Relaxed structures: NbVAl2

The amount of Cr in NbVAl2 was varied, by putting it in place of one V atom in cells of 32 and 16 atoms. In each cell the atoms and the lattice relaxed.

NbVAl2 (P4/mmm), relaxed in LDA (Quantum ESPRESSO):
{"group": "P4/mmm", "cell": {"a": 3.807, "c": 4.074}, "sites": [["Al", "2e", 0, 0.5, 0.5], ["Nb", "1a", 0, 0, 0], ["V", "1c", 0.5, 0.5, 0]]}

NbVAl2 (P4/mmm), relaxed in HSE06 (our DFT code):
{"group": "P4/mmm", "cell": {"a": 3.863, "c": 4.114}, "sites": [["Al", "2e", 0, 0.5, 0.5], ["Nb", "1a", 0, 0, 0], ["V", "1c", 0.5, 0.5, 0]]}

Cr substituting for V in NbVAl2 (P4/mmm), 12.5% Cr, spin-polarized, relaxed in r2SCAN (our DFT code):
{"group": "I4/mmm", "cell": {"a": 10.99, "c": 8.232}, "sites": [["Al", "16k", 0.1249, 0.3751, 0.25], ["Al", "16m", 0.1254, 0.1254, 0.2491], ["Cr", "2a", 0, 0, 0], ["Nb", "8i", 0, 0.2523, 0], ["Nb", "8j", 0, 0.2498, 0.5], ["V", "2b", 0, 0, 0.5], ["V", "4c", 0, 0.5, 0], ["V", "8h", 0.249, 0.249, 0.5]]}

Cr substituting for V in NbVAl2 (P4/mmm), 12.5% Cr, spin-polarized, relaxed in PBEsol (our DFT code):
{"group": "I4/mmm", "cell": {"a": 10.846, "c": 8.21}, "sites": [["Al", "16k", 0.1252, 0.3748, 0.25], ["Al", "16m", 0.1242, 0.1242, 0.2495], ["Cr", "2a", 0, 0, 0], ["Nb", "8i", 0, 0.2483, 0], ["Nb", "8j", 0, 0.2491, 0.5], ["V", "2b", 0, 0, 0.5], ["V", "4c", 0, 0.5, 0], ["V", "8h", 0.2499, 0.2499, 0]]}

Cr substituting for V in NbVAl2 (P4/mmm), 25% Cr, spin-polarized, relaxed in r2SCAN (our DFT code):
{"group": "I4/mmm", "cell": {"a": 7.802, "c": 8.188}, "sites": [["Al", "16n", 0, 0.2507, 0.2494], ["Cr", "2a", 0, 0, 0], ["Nb", "8h", 0.2473, 0.2473, 0.5], ["V", "2b", 0, 0, 0.5], ["V", "4c", 0, 0.5, 0]]}

Cr substituting for V in NbVAl2 (P4/mmm), 25% Cr, spin-polarized, relaxed in PBEsol (our DFT code):
{"group": "I4/mmm", "cell": {"a": 7.677, "c": 8.173}, "sites": [["Al", "16n", 0, 0.2491, 0.2498], ["Cr", "2a", 0, 0, 0], ["Nb", "8h", 0.2492, 0.2492, 0], ["V", "2b", 0, 0, 0.5], ["V", "4c", 0, 0.5, 0]]}

Cr substituting for V in NbVAl2 (P4/mmm), 25% Cr, spin-polarized, relaxed in LDA (Quantum ESPRESSO) (doubtful):
{"group": "I4/mmm", "cell": {"a": 7.59, "c": 8.132}, "sites": [["Al", "16n", 0, 0.2487, 0.25], ["Cr", "2a", 0, 0, 0], ["Nb", "8h", 0.2487, 0.2487, 0], ["V", "2b", 0, 0, 0.5], ["V", "4c", 0, 0.5, 0]]}
